Crystal record: SrCa2Zn2 (Cmmm)

The starting structure is a calculated one from the Alexandria database (agm005860887).

We optimised the atoms and lattice with plane-wave PBEsol, keeping the symmetry. For comparison we relaxed it with the hybrid HSE06, the machine-learned potential MACE-MPA-0 and r2SCAN.

Computing times, on virtual CPUs of a shared AMD EPYC server
Method | k-points | One run
PBEsol | 9×9×9 | 33 s on 1 CPU
r2SCAN | 9×9×9 | 46 s on 1 CPU
HSE06 | 7×7×7 | 68 s on 6 CPUs
HISS | 7×7×7 | 67 s on 6 CPUs
MACE-MPA-0 | n/a | under 1 s on 1 CPU
One run is the wall time to compute the 5-atom cell from scratch, at fixed geometry with those k-points, plus any analysis of its bands, orbitals and charges, which differs between methods.

PBEsol: This metal's shear constants change too much with the k-mesh or smearing to give. HSE06 tends to make a metal's bands too wide and its moments too large, so a GGA is often nearer to measurement. The density of states is a broadened average over interpolated bands, and can be 20% or more from the value at the Fermi level itself.

The crystal is orthorhombic (Cmmm). Its primitive cell in POSCAR format:
SrCa2Zn2
1.0
2.212 -8.1284 0
2.212 8.1284 0
0 0 4.2287
Ca Zn Sr
2 2 1
Direct
0.6552 0.3448 0.5
0.3448 0.6552 0.5
0.7928 0.2072 0
0.2072 0.7928 0
0 0 0

Property | PBEsol | HSE06 | MACE-MPA-0 | r2SCAN
Formation energy (eV/atom) | −0.167 | −0.161 | −0.197 | −0.191
Volume per atom (Å³) | 30.41 | 32.99 | 31.70 | 31.79
Bulk modulus (GPa) | 26 | 23 | 25 | 25
Density of states at E_F (states/eV per atom) | 0.91 | 0.66 | n/a | 0.85
Highest phonon at Γ (cm⁻¹) | 176 | 171 | 156 | 173

It has no band gap in PBEsol. It has none in HSE06 or HISS either.

At 0 K, PBEsol finds no imaginary vibration at the zone centre.